Computed properties of LaRhP (P63/mmc)

This crystal was modelled from LaPdP (P63/mmc) by replacing Pd by Rh.

The geometry is from PBEsol (VASP, 500 eV cutoff) under symmetry constraints. Single-point runs followed with the hybrid HSE06 (VASP). Values from the machine-learned potential PET-OMAD-S and r2SCAN (VASP) follow a separate relaxation.

Computing times, on virtual CPUs of a shared AMD EPYC server
Method | k-points | One run
PBEsol (VASP) | 9×9×4 | 88 s on 1 CPU
r2SCAN (VASP) | 9×9×4 | 1.8 min on 4 CPUs
HSE06 (VASP) | 8×8×4 | 9.1 min on 16 CPUs
PET-OMAD-S | n/a | under 1 s on 1 CPU
One run is the wall time to compute the 6-atom cell from scratch, at fixed geometry with those k-points, plus any analysis of its bands, orbitals and charges, which differs between methods. HSE06 (VASP) takes its exact exchange from every second k-point along each axis.

The formation energy's elemental references include orthorhombic P. HSE06 tends to make a metal's bands too wide and its moments too large, so a GGA is often nearer to measurement. The density of states is a broadened average over interpolated bands, and can be 20% or more from the value at the Fermi level itself.

data_LaRhP
_symmetry_space_group_name_H-M 'P63/mmc'
_symmetry_Int_Tables_number 194
_cell_length_a 4.086
_cell_length_b 4.086
_cell_length_c 8.286
_cell_angle_alpha 90
_cell_angle_beta 90
_cell_angle_gamma 120
loop_
_atom_site_label
_atom_site_fract_x
_atom_site_fract_y
_atom_site_fract_z
P1 0.6667 0.3333 0.25
Rh1 0.3333 0.6667 0.25
La1 0 0 0

Property | PBEsol | HSE06 | PET-OMAD-S | r2SCAN
Formation energy (eV/atom) | −1.263 | n/a | −1.259 | −1.385
Volume per atom (Å³) | 19.97 | n/a | 20.01 | 20.63
Bulk modulus (GPa) | 126 | n/a | 115 | 122
Density of states at E_F (states/eV per atom) | 0.90 | 0.55 | n/a | 0.84
Shear modulus (GPa) | 41 | n/a | 24 | 40
Debye temperature from elasticity (K) | 287 | n/a | 222 | 284
Highest phonon at Γ (cm⁻¹) | 332 | n/a | 306 | 316

It has no band gap in PBEsol. It has none in HSE06 either. PBEsol in the program GPAW has no result, as it didn't converge within the allowed steps. WC in the program GPAW has no result, as it didn't converge within the allowed steps.

At 0 K, PBEsol finds no imaginary vibration at the zone centre.